Crystal record: Hf2Zr5N7 (C2/m)

The starting structure is that of ZrN (Fm-3m), with 2/7 of the Zr replaced by Hf in one ordered arrangement.

PBEsol: plane-wave DFT (VASP), gave the structure
PET-OMat-S: machine-learned potential, relaxed for itself

Computing times, on virtual CPUs of a shared server
Method | k-points | One run
PBEsol (VASP) | 11×11×4 | 2.7 min on 8 CPUs
LAK (VASP) | 11×11×4 | 7.5 min on 16 CPUs
PET-OMat-S | n/a | under 1 s on 1 CPU
One run is the wall time to compute the 14-atom cell from scratch, at fixed geometry with those k-points, plus any analysis of its bands, orbitals and charges, which differs between methods.

The density of states is a broadened average over interpolated bands, and can be 20% or more from the value at the Fermi level itself.

The crystal is monoclinic (C2/m). Its primitive cell in extended XYZ format, in Å:
14
Lattice="-0.5365 5.3014 -1.6029 -0.5365 5.3014 1.6029 9.6153 -0.0001 0" pbc="T T T"
N 1.099 3.026 0
N 3.217 9.036 0
N 6.396 4.489 0
N 0 0 0
N 2.147 6.114 0
N 5.325 1.567 0
N 7.443 7.577 0
Zr 4.271 5.301 0
Zr 7.473 0.739 0
Zr -0.014 6.815 0
Zr 8.556 3.788 0
Zr 1.07 9.864 0
Hf 3.199 2.276 0
Hf 5.343 8.327 0

At 0 K, PET-OMat-S finds no imaginary vibration in a supercell of 56 atoms.

Property | Method and value
Formation energy (eV/atom) | PBEsol gives −1.979, PET-OMat-S gives −1.821
Volume per atom (Å³) | PBEsol gives 11.67, PET-OMat-S gives 12.00
Bulk modulus (GPa) | PET-OMat-S gives 240
Density of states within 0.4 eV of E_F (states/eV per atom) | PBEsol gives 0.31

It has no band gap in PBEsol, and the states at the Fermi level are mainly Zr d.